Relaxed structures: Ti3CoIr2Al6

In Ti3CoIr2Al6, a fraction x of the Ti atoms was replaced by Nb. Every composition used one cell of 12 atoms with 3 of these sites, and the atoms and the lattice relaxed.

Ti3CoIr2Al6 (Cmmm), relaxed in OFR2 (VASP):
{"group": "Cmmm", "cell": {"a": 4.059, "b": 12.17, "c": 6.977}, "sites": [["Al", "4l", 0, 0.5, 0.2838], ["Al", "8n", 0, 0.1629, 0.2811], ["Co", "2d", 0, 0, 0.5], ["Ir", "4j", 0, 0.3349, 0.5], ["Ti", "2a", 0, 0, 0], ["Ti", "4i", 0, 0.3334, 0]]}

Ti3CoIr2Al6 (Cmmm), relaxed in HISS (our DFT code):
{"group": "Cmmm", "cell": {"a": 4.042, "b": 12.126, "c": 7.021}, "sites": [["Al", "4l", 0, 0.5, 0.285], ["Al", "8n", 0, 0.1636, 0.2827], ["Co", "2d", 0, 0, 0.5], ["Ir", "4j", 0, 0.3355, 0.5], ["Ti", "2a", 0, 0, 0], ["Ti", "4i", 0, 0.3353, 0]]}

Ti2NbCoIr2Al6 (Amm2), relaxed in PBEsol (our DFT code):
{"group": "Amm2", "cell": {"a": 6.913, "b": 4.078, "c": 12.231}, "sites": [["Al", "4c", 0.2807, 0, 0.8287], ["Al", "4c", 0.2818, 0, 0.504], ["Al", "4c", 0.2838, 0, 0.1672], ["Co", "2b", 0.5, 0, 0.667], ["Ir", "2b", 0.5, 0, 0.001], ["Ir", "2b", 0.5, 0, 0.3321], ["Nb", "2a", 0, 0, 0], ["Ti", "2a", 0, 0, 0.3332], ["Ti", "2a", 0, 0, 0.6669]]}

Ti2NbCoIr2Al6 (Amm2), relaxed in OFR2 (VASP):
{"group": "Amm2", "cell": {"a": 6.928, "b": 4.075, "c": 12.224}, "sites": [["Al", "4c", 0.2812, 0, 0.8288], ["Al", "4c", 0.2824, 0, 0.5039], ["Al", "4c", 0.2841, 0, 0.1672], ["Co", "2b", 0.5, 0, 0.667], ["Ir", "2b", 0.5, 0, 0.0014], ["Ir", "2b", 0.5, 0, 0.3317], ["Nb", "2a", 0, 0, 0.9999], ["Ti", "2a", 0, 0, 0.3331], ["Ti", "2a", 0, 0, 0.667]]}

Ti2NbCoIr2Al6 (Amm2), relaxed in HSE06 (our DFT code):
{"group": "Amm2", "cell": {"a": 6.96, "b": 4.073, "c": 12.219}, "sites": [["Al", "4c", 0.2821, 0, 0.8294], ["Al", "4c", 0.2832, 0, 0.5031], ["Al", "4c", 0.2845, 0, 0.1673], ["Co", "2b", 0.5, 0, 0.6668], ["Ir", "2b", 0.5, 0, 0.0021], ["Ir", "2b", 0.5, 0, 0.3312], ["Nb", "2a", 0, 0, 0.0006], ["Ti", "2a", 0, 0, 0.3319], ["Ti", "2a", 0, 0, 0.6676]]}

Ti2NbCoIr2Al6 (Amm2), relaxed in HISS (our DFT code):
{"group": "Amm2", "cell": {"a": 6.957, "b": 4.058, "c": 12.18}, "sites": [["Al", "4c", 0.2828, 0, 0.8298], ["Al", "4c", 0.2837, 0, 0.5029], ["Al", "4c", 0.2855, 0, 0.1672], ["Co", "2b", 0.5, 0, 0.6667], ["Ir", "2b", 0.5, 0, 0.0021], ["Ir", "2b", 0.5, 0, 0.3312], ["Nb", "2a", 0, 0, 0.0011], ["Ti", "2a", 0, 0, 0.3314], ["Ti", "2a", 0, 0, 0.6677]]}

TiNb2CoIr2Al6 (Cmmm), relaxed in PBEsol (our DFT code):
{"group": "Cmmm", "cell": {"a": 4.088, "b": 12.259, "c": 6.908}, "sites": [["Al", "4l", 0, 0.5, 0.2848], ["Al", "8n", 0, 0.1621, 0.2822], ["Co", "2d", 0, 0, 0.5], ["Ir", "4j", 0, 0.3344, 0.5], ["Nb", "4i", 0, 0.3349, 0], ["Ti", "2a", 0, 0, 0]]}

TiNb2CoIr2Al6 (Cmmm), relaxed in HSE06 (our DFT code):
{"group": "Cmmm", "cell": {"a": 4.084, "b": 12.267, "c": 6.933}, "sites": [["Al", "4l", 0, 0.5, 0.2856], ["Al", "8n", 0, 0.163, 0.2835], ["Co", "2d", 0, 0, 0.5], ["Ir", "4j", 0, 0.3353, 0.5], ["Nb", "4i", 0, 0.3361, 0], ["Ti", "2a", 0, 0, 0]]}

TiNb2CoIr2Al6 (Cmmm), relaxed in HISS (our DFT code):
{"group": "Cmmm", "cell": {"a": 4.072, "b": 12.224, "c": 6.925}, "sites": [["Al", "4l", 0, 0.5, 0.2865], ["Al", "8n", 0, 0.1633, 0.2843], ["Co", "2d", 0, 0, 0.5], ["Ir", "4j", 0, 0.3354, 0.5], ["Nb", "4i", 0, 0.3365, 0], ["Ti", "2a", 0, 0, 0]]}

Nb3CoIr2Al6 (Cmmm), relaxed in PBEsol (our DFT code):
{"group": "Cmmm", "cell": {"a": 4.095, "b": 12.281, "c": 6.937}, "sites": [["Al", "4l", 0, 0.5, 0.2868], ["Al", "8n", 0, 0.1628, 0.2838], ["Co", "2d", 0, 0, 0.5], ["Ir", "4j", 0, 0.3343, 0.5], ["Nb", "2a", 0, 0, 0], ["Nb", "4i", 0, 0.3335, 0]]}

Nb3CoIr2Al6 (Cmmm), relaxed in OFR2 (VASP):
{"group": "Cmmm", "cell": {"a": 4.092, "b": 12.273, "c": 6.947}, "sites": [["Al", "4l", 0, 0.5, 0.2867], ["Al", "8n", 0, 0.1628, 0.2842], ["Co", "2d", 0, 0, 0.5], ["Ir", "4j", 0, 0.3347, 0.5], ["Nb", "2a", 0, 0, 0], ["Nb", "4i", 0, 0.3334, 0]]}

Nb3CoIr2Al6 (Cmmm), relaxed in HSE06 (our DFT code):
{"group": "Cmmm", "cell": {"a": 4.096, "b": 12.277, "c": 6.956}, "sites": [["Al", "4l", 0, 0.5, 0.2872], ["Al", "8n", 0, 0.1634, 0.2849], ["Co", "2d", 0, 0, 0.5], ["Ir", "4j", 0, 0.3352, 0.5], ["Nb", "2a", 0, 0, 0], ["Nb", "4i", 0, 0.3338, 0]]}

Nb3CoIr2Al6 (Cmmm), relaxed in HISS (our DFT code):
{"group": "Cmmm", "cell": {"a": 4.083, "b": 12.24, "c": 6.942}, "sites": [["Al", "4l", 0, 0.5, 0.2881], ["Al", "8n", 0, 0.1635, 0.2857], ["Co", "2d", 0, 0, 0.5], ["Ir", "4j", 0, 0.3352, 0.5], ["Nb", "2a", 0, 0, 0], ["Nb", "4i", 0, 0.334, 0]]}
